Crystal record: Ni20Ga3B6 (Fm-3m)

The starting structure is Materials Project mp-977324.

VASP relaxed the atoms and the lattice in PBE, with PBE PAW potentials (B, Ni_pv, Ga_d), a 520 eV cutoff, Gaussian smearing of 0.1 eV and 5×5×5 k-points along the computed cell's own vectors. The spins are collinear and spin–orbit coupling is left out, so no moment has an orbital part. An atom's moment is the part within a sphere round it, so the atoms' moments needn't add up to the cell's.

Computing times, on virtual CPUs of a shared server
Method | k-points | Work | Runs | Total CPU time
PBE (VASP) | 5×5×5 | 1 cell of 29 atoms, relaxed | 2 | 1.7 h
A total includes any relaxation, mostly from another method's geometry, and further runs for band edges, spin states, other properties or references, whose cells and meshes can differ.

The PBE formation energy is against the pure elements, each relaxed by the same method, and has no fitted corrections. In a test on known compounds, such values lay typically 0.05 eV per atom from measured enthalpies, and over 0.18 in one case of ten. It doesn't show whether the crystal is stable against other compounds.

Property | Method and value
Net spin moment of the 29-atom cell | PBE gives 0.00 μB
Formation energy | PBE gives −0.326 eV/atom
Volume | PBE gives 9.96 Å³ per atom

In PBE the state given has no atom with a moment of 0.1 μB or more, and no gap or one of under 0.1 eV. Its spins started with sizes of 1.5 μB on Ni. The crystal was relaxed from a start with parallel spins. No antiparallel start was tried, and one might keep its moments. The relaxation kept the symmetry of the atoms and their starting spins. Any distortions of under 0.02 Å were then averaged out.

The crystal is cubic (Fm-3m). Its 29-atom cell in fractional coordinates:
a, b, c = 7.419, 7.419, 7.419 Å; α, β, γ = 60°, 60°, 60°
B 0.7242 0.7242 0.2758
B 0.2758 0.2758 0.7242
B 0.2758 0.7242 0.7242
B 0.7242 0.2758 0.7242
B 0.7242 0.2758 0.2758
B 0.2758 0.7242 0.2758
Ni 0.3377 0 0
Ni 0 0.3377 0.6623
Ni 0.6623 0 0
Ni 0 0.6623 0.3377
Ni 0 0.3377 0
Ni 0 0 0.3377
Ni 0.3377 0 0.6623
Ni 0.3377 0.6623 0
Ni 0.6623 0 0.3377
Ni 0 0 0.6623
Ni 0 0.6623 0
Ni 0.6623 0.3377 0
Ni 0.3825 0.3825 0.3825
Ni 0.3825 0.3825 0.8526
Ni 0.8526 0.3825 0.3825
Ni 0.3825 0.8526 0.3825
Ni 0.6175 0.6175 0.6175
Ni 0.6175 0.6175 0.1474
Ni 0.6175 0.1474 0.6175
Ni 0.1474 0.6175 0.6175
Ga 0 0 0
Ga 0.25 0.25 0.25
Ga 0.75 0.75 0.75

Spin moments in μB, in the same order of atoms:
PBE: 0.00 0.00 0.00 0.00 0.00 0.00 0.00 0.00 0.00 0.00 0.00 0.00 0.00 0.00 0.00 0.00 0.00 0.00 0.00 0.00 0.00 0.00 0.00 0.00 0.00 0.00 0.00 0.00 0.00